Relaxed structures: La6BiAs3Te2

In La6BiAs3Te2, one La atom in 18 (next to 3 As, 2 Bi and 1 Te) was replaced by K, Ce or Lu. All runs used one cell of 36 atoms, in which the atoms and the lattice relaxed.

La6BiAs3Te2 (P-1), relaxed in r2SCAN:
{"group": "P-1", "cell": {"a": 4.476, "b": 9.069, "c": 10.114, "alpha": 76.0, "beta": 77.22, "gamma": 89.98}, "sites": [["As", "1c", 0, 0.5, 0], ["As", "2i", 0.3328, 0.1675, 0.3345], ["Bi", "1a", 0, 0, 0], ["La", "2i", 0.1607, 0.5978, 0.679], ["La", "2i", 0.1712, 0.0692, 0.6574], ["La", "2i", 0.4949, 0.2608, 0.0099], ["Te", "2i", 0.3322, 0.6647, 0.3355]]}

La6BiAs3Te2 (P-1), relaxed in PBEsol:
{"group": "P-1", "cell": {"a": 4.409, "b": 8.936, "c": 9.965, "alpha": 75.94, "beta": 77.25, "gamma": 89.99}, "sites": [["As", "1c", 0, 0.5, 0], ["As", "2i", 0.3329, 0.1675, 0.3342], ["Bi", "1a", 0, 0, 0], ["La", "2i", 0.1612, 0.5968, 0.6779], ["La", "2i", 0.1716, 0.0702, 0.6569], ["La", "2i", 0.4951, 0.2617, 0.0095], ["Te", "2i", 0.3325, 0.6653, 0.335]]}

La6BiAs3Te2 (P-1), relaxed in HSE06:
{"group": "P-1", "cell": {"a": 4.457, "b": 9.033, "c": 10.074, "alpha": 75.96, "beta": 77.23, "gamma": 89.98}, "sites": [["As", "1c", 0, 0.5, 0], ["As", "2i", 0.3328, 0.1674, 0.3344], ["Bi", "1a", 0, 0, 0], ["La", "2i", 0.1607, 0.5979, 0.6789], ["La", "2i", 0.1712, 0.0693, 0.6574], ["La", "2i", 0.4949, 0.2605, 0.0098], ["Te", "2i", 0.3321, 0.6645, 0.3356]]}

La6BiAs3Te2 (P-1), relaxed in HISS:
{"group": "P-1", "cell": {"a": 4.461, "b": 9.038, "c": 10.081, "alpha": 75.99, "beta": 77.22, "gamma": 89.98}, "sites": [["As", "1c", 0, 0.5, 0], ["As", "2i", 0.3328, 0.1675, 0.3345], ["Bi", "1a", 0, 0, 0], ["La", "2i", 0.1606, 0.5981, 0.6792], ["La", "2i", 0.1711, 0.069, 0.6577], ["La", "2i", 0.4948, 0.2603, 0.0099], ["Te", "2i", 0.3321, 0.6644, 0.3357]]}

K substituting for La (next to 3 As, 2 Bi and 1 Te) in La6BiAs3Te2 (P-1), 1 in 18, relaxed in r2SCAN:
36
Lattice="2.2425 -4.4955 -8.8209 9.8759 2.2475 0.0171 -2.2428 -8.9884 8.8194" pbc="T T T"
As 8.306 -4.492 -7.37
K 11.474 -4.503 -6.48
Te 4.811 -2.237 -5.853
Te 4.894 -6.753 -5.833
La 8.078 -2.266 -5.278
As 1.104 -4.391 -4.322
La 4.07 -8.994 -3.559
La 4.058 -4.492 -3.56
Te 7.315 -4.491 -2.957
La 0.688 -6.748 -2.335
La 0.657 -2.232 -2.258
As 3.688 -6.745 -1.488
As 3.686 -2.249 -1.477
La 6.649 -11.257 -0.593
La 6.657 -6.741 -0.607
La 6.67 -2.227 -0.592
Bi 9.852 -11.198 0.002
Bi 0.002 -8.983 0.005
Bi 0.017 -4.546 -0.041
La 3.227 -8.984 0.608
La 3.215 -4.493 0.611
La 3.168 -0.01 0.621
As 6.2 -8.992 1.482
As 6.207 -4.489 1.479
La 9.201 -8.995 2.325
La 9.213 -4.483 2.305
Te 2.568 -6.747 2.959
La 5.805 -6.737 3.545
La 5.848 -2.226 3.54
As 8.753 -6.739 4.42
As -1.122 -4.596 4.497
La 1.823 -8.99 5.282
Te 5.063 -8.989 5.858
Te 5.063 -4.493 5.862
La -1.581 -6.75 6.536
As 1.441 -6.739 7.344

K substituting for La (next to 3 As, 2 Bi and 1 Te) in La6BiAs3Te2 (P-1), 1 in 18, relaxed in PBEsol:
36
Lattice="2.2101 -4.427 -8.6864 9.7285 2.2128 0.0159 -2.2097 -8.8517 8.6853" pbc="T T T"
As 8.19 -4.425 -7.259
K 11.299 -4.437 -6.373
Te 4.737 -2.204 -5.771
Te 4.814 -6.65 -5.749
La 7.942 -2.229 -5.191
As 1.089 -4.329 -4.26
La 4.026 -8.858 -3.51
La 4.015 -4.424 -3.512
Te 7.211 -4.423 -2.909
La 0.676 -6.646 -2.307
La 0.648 -2.194 -2.235
As 3.63 -6.642 -1.465
As 3.627 -2.214 -1.454
La 6.542 -11.084 -0.599
La 6.554 -6.638 -0.609
La 6.564 -2.196 -0.597
Bi 9.7 -11.035 0.01
Bi 0.003 -8.846 0.003
Bi 0.016 -4.471 -0.035
La 3.182 -8.847 0.608
La 3.174 -4.424 0.611
La 3.124 -0.01 0.618
As 6.111 -8.855 1.456
As 6.118 -4.422 1.455
La 9.066 -8.854 2.297
La 9.077 -4.418 2.279
Te 2.525 -6.643 2.909
La 5.704 -6.635 3.499
La 5.749 -2.195 3.495
As 8.622 -6.636 4.355
As -1.102 -4.525 4.428
La 1.811 -8.853 5.192
Te 4.993 -8.853 5.772
Te 4.994 -4.424 5.775
La -1.56 -6.651 6.433
As 1.413 -6.637 7.233

K substituting for La (next to 3 As, 2 Bi and 1 Te) in La6BiAs3Te2 (P-1), 1 in 18, relaxed in HSE06:
36
Lattice="2.2348 -4.4769 -8.7882 9.8368 2.2391 0.0153 -2.2365 -8.9503 8.786" pbc="T T T"
As 8.279 -4.473 -7.345
K 11.434 -4.484 -6.456
Te 4.879 -6.725 -5.81
Te 4.793 -2.227 -5.831
La 8.045 -2.255 -5.262
As 1.1 -4.375 -4.309
La 4.054 -8.958 -3.545
La 4.042 -4.473 -3.547
Te 7.286 -4.472 -2.949
La 0.681 -6.718 -2.323
La 0.652 -2.222 -2.25
As 3.67 -6.716 -1.483
As 3.67 -2.239 -1.472
La 6.621 -11.209 -0.596
La 6.631 -6.712 -0.608
La 6.644 -2.217 -0.594
Bi 9.81 -11.154 0.004
Bi 0.001 -8.946 0.004
Bi 0.016 -4.522 -0.037
La 3.212 -8.944 0.606
La 3.201 -4.474 0.609
La 3.154 -0.009 0.618
As 6.175 -8.954 1.473
As 6.183 -4.469 1.471
La 9.165 -8.954 2.313
La 9.178 -4.465 2.293
Te 2.555 -6.719 2.949
La 5.777 -6.707 3.528
La 5.823 -2.216 3.524
As 8.716 -6.71 4.401
As -1.117 -4.574 4.478
La 1.814 -8.952 5.262
Te 5.039 -8.95 5.831
Te 5.041 -4.473 5.836
La -1.581 -6.722 6.514
As 1.432 -6.71 7.316

K substituting for La (next to 3 As, 2 Bi and 1 Te) in La6BiAs3Te2 (P-1), 1 in 18, relaxed in HISS:
36
Lattice="2.2355 -4.4809 -8.7943 9.8443 2.241 0.0165 -2.237 -8.9582 8.792" pbc="T T T"
As 8.283 -4.477 -7.349
K 11.445 -4.488 -6.462
Te 4.883 -6.731 -5.813
Te 4.797 -2.229 -5.833
La 8.055 -2.259 -5.266
As 1.1 -4.379 -4.312
La 4.052 -8.965 -3.547
La 4.04 -4.478 -3.549
Te 7.289 -4.475 -2.951
La 0.682 -6.724 -2.322
La 0.653 -2.225 -2.248
As 3.674 -6.722 -1.484
As 3.674 -2.241 -1.473
La 6.629 -11.22 -0.591
La 6.637 -6.718 -0.605
La 6.652 -2.218 -0.589
Bi 9.819 -11.164 0.004
Bi 0.001 -8.954 0.004
Bi 0.016 -4.527 -0.037
La 3.214 -8.952 0.604
La 3.2 -4.478 0.607
La 3.154 -0.009 0.617
As 6.179 -8.962 1.475
As 6.186 -4.473 1.473
La 9.171 -8.964 2.313
La 9.184 -4.468 2.293
Te 2.559 -6.725 2.952
La 5.786 -6.713 3.53
La 5.831 -2.217 3.526
As 8.723 -6.716 4.405
As -1.118 -4.578 4.48
La 1.812 -8.96 5.267
Te 5.043 -8.958 5.835
Te 5.044 -4.478 5.84
La -1.58 -6.727 6.52
As 1.435 -6.716 7.321

Lu substituting for La (next to 3 As, 2 Bi and 1 Te) in La6BiAs3Te2 (P-1), 1 in 18, relaxed in r2SCAN:
36
Lattice="2.243 -4.4577 -8.7482 9.8293 2.2299 0.0039 -2.2446 -8.9148 8.7475" pbc="T T T"
As 8.504 -4.459 -7.255
Lu 11.316 -4.462 -6.428
Te 4.667 -6.684 -5.848
Te 4.8 -2.235 -5.821
La 8.028 -2.237 -5.233
As 10.937 -6.597 -4.42
As 1.14 -4.543 -4.447
La 4.039 -8.9 -3.529
La 4.059 -4.468 -3.532
Te 7.281 -4.454 -2.929
La 0.669 -6.655 -2.261
La 0.697 -2.251 -2.305
As 3.655 -6.681 -1.463
As 3.672 -2.233 -1.47
La 6.64 -11.148 -0.603
La 6.616 -6.683 -0.602
La 6.629 -2.224 -0.598
Bi 0 -8.909 0.004
Bi -0.017 -4.373 0.077
Bi 0.01 -0.091 0.059
La 3.216 -8.916 0.607
La 3.211 -4.451 0.609
La 3.244 -0.005 0.608
As 6.174 -8.918 1.464
As 6.162 -4.449 1.473
La 9.159 -8.938 2.27
La 9.142 -4.43 2.292
Te 2.544 -6.681 2.934
La 5.774 -6.688 3.521
La 5.743 -2.218 3.517
As -1.117 -8.917 4.371
La 1.822 -8.916 5.224
Te 5.053 -8.92 5.813
Te 5.036 -4.454 5.815
La -1.566 -6.697 6.481
As 1.424 -6.687 7.281

Lu substituting for La (next to 3 As, 2 Bi and 1 Te) in La6BiAs3Te2 (P-1), 1 in 18, relaxed in PBEsol:
36
Lattice="2.2168 -4.3894 -8.6218 9.6873 2.1979 -0.0041 -2.2206 -8.781 8.622" pbc="T T T"
As 8.382 -4.39 -7.157
Lu 11.159 -4.394 -6.328
Te 4.597 -6.582 -5.774
Te 4.731 -2.201 -5.745
La 7.902 -2.201 -5.154
As 10.774 -6.5 -4.353
As 1.126 -4.469 -4.378
La 3.991 -8.765 -3.488
La 4.015 -4.4 -3.492
Te 7.18 -4.384 -2.886
La 0.69 -2.22 -2.288
La 0.657 -6.55 -2.229
As 3.619 -2.199 -1.453
As 3.6 -6.58 -1.444
La 6.542 -10.979 -0.607
La 6.517 -6.582 -0.607
La 6.53 -2.189 -0.602
Bi -0.001 -8.773 0.007
Bi -0.015 -4.304 0.076
Bi 0.015 -0.093 0.055
La 3.171 -8.78 0.605
La 3.168 -4.384 0.605
La 3.207 -0.002 0.605
As 6.085 -8.783 1.438
As 6.074 -4.381 1.447
La 9.026 -8.803 2.234
La 9.008 -4.359 2.261
Te 2.499 -6.578 2.884
La 5.674 -6.586 3.472
La 5.636 -2.184 3.469
As -1.104 -8.783 4.304
La 1.804 -8.781 5.137
Te 4.977 -8.784 5.73
Te 4.958 -4.387 5.73
La -1.552 -6.596 6.38
As 1.397 -6.585 7.173

Lu substituting for La (next to 3 As, 2 Bi and 1 Te) in La6BiAs3Te2 (P-1), 1 in 18, relaxed in HSE06:
36
Lattice="2.2379 -4.4392 -8.7153 9.7934 2.2206 0.0005 -2.2395 -8.8776 8.7145" pbc="T T T"
As 8.463 -4.44 -7.235
Lu 11.282 -4.444 -6.409
Te 4.66 -6.657 -5.825
Te 4.784 -2.226 -5.799
La 7.999 -2.227 -5.216
As 10.898 -6.579 -4.398
As 1.136 -4.515 -4.422
La 4.027 -8.864 -3.514
La 4.048 -4.448 -3.517
Te 7.256 -4.435 -2.922
La 0.694 -2.24 -2.296
La 0.667 -6.627 -2.248
As 3.642 -6.654 -1.458
As 3.658 -2.223 -1.466
La 6.615 -11.1 -0.607
La 6.593 -6.656 -0.604
La 6.604 -2.216 -0.601
Bi 0.001 -8.871 0.004
Bi -0.014 -4.357 0.073
Bi 0.009 -0.088 0.056
La 3.203 -8.878 0.605
La 3.201 -4.434 0.606
La 3.23 -0.003 0.604
As 6.152 -8.881 1.455
As 6.141 -4.431 1.464
La 9.126 -8.898 2.255
La 9.109 -4.415 2.278
Te 2.534 -6.652 2.923
La 5.752 -6.66 3.504
La 5.72 -2.21 3.502
As -1.115 -8.88 4.354
La 1.814 -8.878 5.204
Te 5.031 -8.882 5.787
Te 5.015 -4.436 5.789
La -1.566 -6.669 6.459
As 1.415 -6.659 7.253

Lu substituting for La (next to 3 As, 2 Bi and 1 Te) in La6BiAs3Te2 (P-1), 1 in 18, relaxed in HISS:
36
Lattice="2.2366 -4.4433 -8.7203 9.7997 2.2224 0.0037 -2.2379 -8.8855 8.7194" pbc="T T T"
As 8.468 -4.444 -7.236
Lu 11.286 -4.448 -6.415
Te 4.663 -6.663 -5.826
Te 4.787 -2.228 -5.8
La 8.005 -2.229 -5.218
As 10.906 -6.582 -4.401
As 1.136 -4.521 -4.427
La 4.027 -8.873 -3.514
La 4.047 -4.452 -3.517
Te 7.26 -4.44 -2.923
La 0.694 -2.241 -2.293
La 0.668 -6.633 -2.248
As 3.645 -6.66 -1.458
As 3.661 -2.225 -1.466
La 6.619 -11.11 -0.603
La 6.598 -6.662 -0.599
La 6.609 -2.218 -0.597
Bi 0.001 -8.88 0.003
Bi -0.015 -4.361 0.075
Bi 0.008 -0.088 0.058
La 3.204 -8.887 0.603
La 3.201 -4.438 0.605
La 3.229 -0.004 0.603
As 6.155 -8.889 1.458
As 6.145 -4.435 1.468
La 9.132 -8.905 2.258
La 9.115 -4.42 2.28
Te 2.538 -6.659 2.927
La 5.76 -6.666 3.507
La 5.73 -2.212 3.505
As -1.114 -8.888 4.357
La 1.814 -8.887 5.209
Te 5.036 -8.891 5.792
Te 5.02 -4.44 5.793
La -1.563 -6.675 6.466
As 1.419 -6.665 7.258
